Relaxed structures: PdNiGe

In PdNiGe, one Pd atom in 8 was replaced by Sb, Pb or Bi. All runs used one cell of 24 atoms, in which the atoms and the lattice relaxed.

PdNiGe (P4/nmm), relaxed in HSEsol:
{"group": "P4/nmm", "origin": 2, "cell": {"a": 3.555, "c": 6.169}, "sites": [["Ge", "2c", 0.25, 0.25, 0.7567], ["Ni", "2a", 0.25, 0.75, 0], ["Pd", "2c", 0.25, 0.25, 0.3617]]}

Sb substituting for Pd in PdNiGe (P4/nmm), 1 in 8, relaxed in r2SCAN:
{"group": "I4mm", "cell": {"a": 7.44, "c": 12.238}, "sites": [["Ge", "2a", 0, 0, 0.3735], ["Ge", "2a", 0, 0, 0.8886], ["Ge", "4b", 0, 0.5, 0.3765], ["Ge", "8c", 0.2333, 0.2333, 0.6224], ["Ni", "8d", 0, 0.2483, 0.4917], ["Ni", "8d", 0, 0.2586, 0.0076], ["Pd", "2a", 0, 0, 0.6824], ["Pd", "4b", 0, 0.5, 0.179], ["Pd", "8c", 0.2355, 0.2355, 0.8268], ["Sb", "2a", 0, 0, 0.1505]]}

Sb substituting for Pd in PdNiGe (P4/nmm), 1 in 8, relaxed in PBEsol:
{"group": "I4mm", "cell": {"a": 7.373, "c": 12.241}, "sites": [["Ge", "2a", 0, 0, 0.3725], ["Ge", "2a", 0, 0, 0.8884], ["Ge", "4b", 0, 0.5, 0.3752], ["Ge", "8c", 0.233, 0.233, 0.6234], ["Ni", "8d", 0, 0.2482, 0.4919], ["Ni", "8d", 0, 0.259, 0.0072], ["Pd", "2a", 0, 0, 0.6835], ["Pd", "4b", 0, 0.5, 0.1785], ["Pd", "8c", 0.2365, 0.2365, 0.8266], ["Sb", "2a", 0, 0, 0.1519]]}

Sb substituting for Pd in PdNiGe (P4/nmm), 1 in 8, relaxed in HSE06:
{"group": "I4mm", "cell": {"a": 7.396, "c": 12.28}, "sites": [["Ge", "2a", 0, 0, 0.3704], ["Ge", "2a", 0, 0, 0.8907], ["Ge", "4b", 0, 0.5, 0.378], ["Ge", "8c", 0.2319, 0.2319, 0.6215], ["Ni", "8d", 0, 0.2466, 0.4906], ["Ni", "8d", 0, 0.259, 0.0092], ["Pd", "2a", 0, 0, 0.6841], ["Pd", "4b", 0, 0.5, 0.1822], ["Pd", "8c", 0.2352, 0.2352, 0.825], ["Sb", "2a", 0, 0, 0.1493]]}

Pb substituting for Pd in PdNiGe (P4/nmm), 1 in 8, relaxed in r2SCAN:
{"group": "I4mm", "cell": {"a": 7.435, "c": 12.337}, "sites": [["Ge", "2a", 0, 0, 0.3865], ["Ge", "2a", 0, 0, 0.8875], ["Ge", "4b", 0, 0.5, 0.3742], ["Ge", "8c", 0.2341, 0.2341, 0.6204], ["Ni", "8d", 0, 0.2534, 0.4933], ["Ni", "8d", 0, 0.2572, 0.0042], ["Pb", "2a", 0, 0, 0.1713], ["Pd", "2a", 0, 0, 0.6819], ["Pd", "4b", 0, 0.5, 0.177], ["Pd", "8c", 0.2359, 0.2359, 0.8247]]}

Pb substituting for Pd in PdNiGe (P4/nmm), 1 in 8, relaxed in PBEsol:
{"group": "I4mm", "cell": {"a": 7.369, "c": 12.335}, "sites": [["Ge", "2a", 0, 0, 0.3843], ["Ge", "2a", 0, 0, 0.8874], ["Ge", "4b", 0, 0.5, 0.3732], ["Ge", "8c", 0.2336, 0.2336, 0.6215], ["Ni", "8d", 0, 0.2528, 0.4932], ["Ni", "8d", 0, 0.2575, 0.0043], ["Pb", "2a", 0, 0, 0.1711], ["Pd", "2a", 0, 0, 0.6829], ["Pd", "4b", 0, 0.5, 0.1767], ["Pd", "8c", 0.2367, 0.2367, 0.8247]]}

Pb substituting for Pd in PdNiGe (P4/nmm), 1 in 8, relaxed in HSE06:
{"group": "I4mm", "cell": {"a": 7.388, "c": 12.384}, "sites": [["Ge", "2a", 0, 0, 0.3832], ["Ge", "2a", 0, 0, 0.8896], ["Ge", "4b", 0, 0.5, 0.3757], ["Ge", "8c", 0.2326, 0.2326, 0.6196], ["Ni", "8d", 0, 0.2514, 0.4922], ["Ni", "8d", 0, 0.2576, 0.0059], ["Pb", "2a", 0, 0, 0.17], ["Pd", "2a", 0, 0, 0.6833], ["Pd", "4b", 0, 0.5, 0.18], ["Pd", "8c", 0.2355, 0.2355, 0.8229]]}

Bi substituting for Pd in PdNiGe (P4/nmm), 1 in 8, relaxed in r2SCAN:
{"group": "I4mm", "cell": {"a": 7.453, "c": 12.332}, "sites": [["Bi", "2a", 0, 0, 0.1651], ["Ge", "2a", 0, 0, 0.389], ["Ge", "2a", 0, 0, 0.8869], ["Ge", "4b", 0, 0.5, 0.3741], ["Ge", "8c", 0.2339, 0.2339, 0.6209], ["Ni", "8d", 0, 0.2542, 0.4943], ["Ni", "8d", 0, 0.2579, 0.0034], ["Pd", "2a", 0, 0, 0.6819], ["Pd", "4b", 0, 0.5, 0.1769], ["Pd", "8c", 0.2382, 0.2382, 0.8252]]}

Bi substituting for Pd in PdNiGe (P4/nmm), 1 in 8, relaxed in PBEsol:
{"group": "I4mm", "cell": {"a": 7.386, "c": 12.329}, "sites": [["Bi", "2a", 0, 0, 0.1658], ["Ge", "2a", 0, 0, 0.3868], ["Ge", "2a", 0, 0, 0.8867], ["Ge", "4b", 0, 0.5, 0.373], ["Ge", "8c", 0.2334, 0.2334, 0.6219], ["Ni", "8d", 0, 0.2537, 0.4942], ["Ni", "8d", 0, 0.2581, 0.0034], ["Pd", "2a", 0, 0, 0.6829], ["Pd", "4b", 0, 0.5, 0.1765], ["Pd", "8c", 0.2392, 0.2392, 0.8251]]}

Bi substituting for Pd in PdNiGe (P4/nmm), 1 in 8, relaxed in HSE06:
{"group": "I4mm", "cell": {"a": 7.412, "c": 12.367}, "sites": [["Bi", "2a", 0, 0, 0.1631], ["Ge", "2a", 0, 0, 0.3867], ["Ge", "2a", 0, 0, 0.8887], ["Ge", "4b", 0, 0.5, 0.3754], ["Ge", "8c", 0.2328, 0.2328, 0.6201], ["Ni", "8d", 0, 0.2526, 0.4936], ["Ni", "8d", 0, 0.2584, 0.0046], ["Pd", "2a", 0, 0, 0.683], ["Pd", "4b", 0, 0.5, 0.1797], ["Pd", "8c", 0.2383, 0.2383, 0.8237]]}

Bi substituting for Pd in PdNiGe (P4/nmm), 1 in 8, relaxed in HSEsol:
{"group": "I4mm", "cell": {"a": 7.333, "c": 12.252}, "sites": [["Bi", "2a", 0, 0, 0.1625], ["Ge", "2a", 0, 0, 0.3852], ["Ge", "2a", 0, 0, 0.8892], ["Ge", "4b", 0, 0.5, 0.3753], ["Ge", "8c", 0.2324, 0.2324, 0.6203], ["Ni", "8d", 0, 0.252, 0.4932], ["Ni", "8d", 0, 0.2588, 0.0051], ["Pd", "2a", 0, 0, 0.6836], ["Pd", "4b", 0, 0.5, 0.1796], ["Pd", "8c", 0.2382, 0.2382, 0.8239]]}
